Cubic CrAu7 from first principles

The starting structure is that of MoZn7 (Fm-3m), with Mo replaced by Cr and Zn replaced by Au.

How was it computed?
The DFT code relaxed the cell in PBEsol, with the DFT code's soft PAW datasets, plane waves to 420 eV, Gaussian smearing of 0.1 eV. A copy was also relaxed with the machine-learned potential PET-OMat-S.

Computing times, on virtual CPUs of a shared Intel Xeon (Granite Rapids) server
Method | k-points | One run
PBEsol | 8×8×8 | 2 min on 1 CPU
r2SCAN | 8×8×8 | 2.4 min on 1 CPU
PET-OMat-S | n/a | under 1 s on 1 CPU
One run is the wall time to compute the 8-atom cell from scratch, at fixed geometry with those k-points, plus any analysis of its bands, orbitals and charges, which differs between methods.

The density of states is a broadened average over interpolated bands, and can be 20% or more from the value at the Fermi level itself. Bulk CrAu7 was computed with parallel spins. At its relaxed geometry under PBEsol, the lower of two antiparallel starts ends about 55 meV per magnetic atom higher, and no other order was tried.

Where are the atoms?
{"space_group": "Fm-3m (No. 225)", "abc_angstrom": [8.128, 8.128, 8.128], "angles": [90, 90, 90], "sites": [["Cr", "4a", 0, 0, 0], ["Au", "24d", 0, 0.25, 0.25], ["Au", "4b", 0, 0, 0.5]]}

What does the calculation predict?
Property | PBEsol | PET-OMat-S
Formation energy (eV/atom) | 0.058 | 0.024
Spin moment per atom (μB) | 0.55 | n/a
Volume per atom (Å³) | 16.78 | 17.60
Bulk modulus (GPa) | n/a | 85
Density of states at E_F (states/eV per atom) | 0.32 | n/a

It has no band gap in PBEsol.

What is known of its stability?
At 0 K, PET-OMat-S finds no imaginary vibration in a supercell of 64 atoms. In PBEsol it is unstable against its elements.